Relaxed structures: In4GaSb5

The amount of Te in In4GaSb5 was varied, by putting it in place of one Sb atom (site 1 of 5) in cells of 30 and 10 atoms. In each cell the atoms and the lattice relaxed.

Te substituting for Sb (site 1 of 5) in In4GaSb5 (R3m), 6.67% Te, relaxed in PBE (VASP):
30
Lattice="6.9875 -4.0342 0.0033 -6.9836 -4.0275 -0.0016 2.3224 -1.3409 -19.0113" pbc="T T T"
In -0.003 -5.372 -18.933
Sb 2.34 -6.724 -18.037
Sb -0.006 -2.667 -18.039
Sb 4.637 -2.693 -18.037
In -2.327 -6.712 -15.15
In 2.325 -6.715 -15.149
In -0.004 -2.688 -15.15
Sb -2.334 -4.025 -14.177
Sb 2.326 -4.028 -14.179
Sb 6.982 -4.033 -14.177
In -2.331 -4.027 -11.296
In 2.326 -4.029 -11.3
In 6.983 -4.032 -11.298
Sb -0.002 -5.372 -10.319
Sb 4.654 -5.372 -10.317
Sb 2.322 -1.342 -10.318
Ga 0.012 -5.38 -7.61
Ga 4.659 -5.366 -7.608
Ga 2.32 -1.35 -7.609
Sb -2.328 -6.701 -6.848
Sb 2.343 -6.726 -6.846
Sb -0.014 -2.693 -6.848
In 2.257 -6.676 -3.99
In 4.657 -2.776 -3.99
In 0.076 -2.643 -3.992
Te -2.328 -4.029 -2.915
Sb 2.328 -4.031 -2.88
Sb 6.985 -4.033 -2.878
In 2.332 -4.032 -0.002
In 0.001 -0.001 -0.003

Te substituting for Sb (site 1 of 5) in In4GaSb5 (R3m), 20% Te, relaxed in PBE (VASP):
10
Lattice="-2.356 4.0807 0 2.356 4.0807 0 -2.356 -1.3602 -19.0397" pbc="T T T"
In 0 2.72 -18.931
Sb -2.356 1.36 -18.042
In -2.356 1.36 -15.123
Sb -2.356 4.081 -14.202
In -2.356 4.081 -11.303
Sb 0 2.72 -10.353
Ga 0 2.72 -7.632
Sb 0 5.441 -6.95
In 0 5.441 -4.072
Te -2.356 4.081 -2.871
